Relaxed structures: Sn

Shear strain was applied to pure Sn between [001] and [110]. The strain is the decrease of the right angle between them, in hundredths of a radian. Only the atoms relaxed in the strained cells.

Sn (Fd-3m), relaxed in rev-vdW-DF2 (VASP):
{"group": "Fd-3m", "origin": 2, "cell": {"a": 6.611}, "sites": [["Sn", "8a", 0.125, 0.125, 0.125]]}

Sn (Fd-3m), relaxed in OFR2 (VASP):
{"group": "Fd-3m", "origin": 2, "cell": {"a": 6.507}, "sites": [["Sn", "8a", 0.125, 0.125, 0.125]]}

Sn (Fd-3m), relaxed in SCAN (VASP):
{"group": "Fd-3m", "origin": 2, "cell": {"a": 6.557}, "sites": [["Sn", "8b", 0.125, 0.125, 0.625]]}

Sn (Fd-3m), +1.5% shear strain between [001] and [110], relaxed in r2SCAN (VASP):
{"group": "C2/m", "cell": {"a": 7.987, "b": 4.644, "c": 4.644, "beta": 124.69}, "sites": [["Sn", "4i", 0.125, 0, 0.3734]]}

Sn (Fd-3m), +1.5% shear strain between [001] and [110], relaxed in PBEsol (Quantum ESPRESSO):
{"group": "C2/m", "cell": {"a": 7.955, "b": 4.626, "c": 4.626, "beta": 124.69}, "sites": [["Sn", "4i", 0.125, 0, 0.373]]}

Sn (Fd-3m), +1.5% shear strain between [001] and [110], relaxed in rev-vdW-DF2 (VASP):
{"group": "C2/m", "cell": {"a": 8.039, "b": 4.675, "c": 4.675, "beta": 124.69}, "sites": [["Sn", "4i", 0.125, 0, 0.3729]]}

Sn (Fd-3m), +1.5% shear strain between [001] and [110], relaxed in OFR2 (VASP):
{"group": "C2/m", "cell": {"a": 7.913, "b": 4.601, "c": 4.601, "beta": 124.69}, "sites": [["Sn", "4i", 0.125, 0, 0.3731]]}

Sn (Fd-3m), +1.5% shear strain between [001] and [110], relaxed in SCAN (VASP):
{"group": "C2/m", "cell": {"a": 7.974, "b": 4.637, "c": 4.637, "beta": 124.69}, "sites": [["Sn", "4i", 0.125, 0, 0.373]]}

Sn (Fd-3m), +3% shear strain between [001] and [110], relaxed in r2SCAN (VASP):
{"group": "C2/m", "cell": {"a": 7.93, "b": 4.644, "c": 4.645, "beta": 124.11}, "sites": [["Sn", "4i", 0.1252, 0, 0.3717]]}

Sn (Fd-3m), +3% shear strain between [001] and [110], relaxed in PBEsol (Quantum ESPRESSO):
{"group": "C2/m", "cell": {"a": 7.899, "b": 4.626, "c": 4.626, "beta": 124.11}, "sites": [["Sn", "4i", 0.1251, 0, 0.3711]]}

Sn (Fd-3m), +3% shear strain between [001] and [110], relaxed in rev-vdW-DF2 (VASP):
{"group": "C2/m", "cell": {"a": 7.982, "b": 4.675, "c": 4.675, "beta": 124.11}, "sites": [["Sn", "4i", 0.1251, 0, 0.371]]}

Sn (Fd-3m), +3% shear strain between [001] and [110], relaxed in OFR2 (VASP):
{"group": "C2/m", "cell": {"a": 7.857, "b": 4.601, "c": 4.602, "beta": 124.11}, "sites": [["Sn", "4i", 0.1251, 0, 0.3714]]}

Sn (Fd-3m), +3% shear strain between [001] and [110], relaxed in SCAN (VASP):
{"group": "C2/m", "cell": {"a": 7.917, "b": 4.637, "c": 4.637, "beta": 124.11}, "sites": [["Sn", "4i", 0.1251, 0, 0.3712]]}

Sn (Fd-3m), +4.5% shear strain between [001] and [110], relaxed in r2SCAN (VASP):
{"group": "C2/m", "cell": {"a": 7.874, "b": 4.644, "c": 4.645, "beta": 123.54}, "sites": [["Sn", "4i", 0.1253, 0, 0.3701]]}

Sn (Fd-3m), +4.5% shear strain between [001] and [110], relaxed in PBEsol (Quantum ESPRESSO):
{"group": "C2/m", "cell": {"a": 7.842, "b": 4.626, "c": 4.627, "beta": 123.54}, "sites": [["Sn", "4i", 0.1252, 0, 0.3694]]}

Sn (Fd-3m), +4.5% shear strain between [001] and [110], relaxed in rev-vdW-DF2 (VASP):
{"group": "C2/m", "cell": {"a": 7.925, "b": 4.675, "c": 4.676, "beta": 123.54}, "sites": [["Sn", "4i", 0.1252, 0, 0.3693]]}

Sn (Fd-3m), +4.5% shear strain between [001] and [110], relaxed in OFR2 (VASP):
{"group": "C2/m", "cell": {"a": 7.801, "b": 4.601, "c": 4.602, "beta": 123.54}, "sites": [["Sn", "4i", 0.1252, 0, 0.3697]]}

Sn (Fd-3m), +4.5% shear strain between [001] and [110], relaxed in SCAN (VASP):
{"group": "C2/m", "cell": {"a": 7.861, "b": 4.637, "c": 4.638, "beta": 123.54}, "sites": [["Sn", "4i", 0.1252, 0, 0.3695]]}
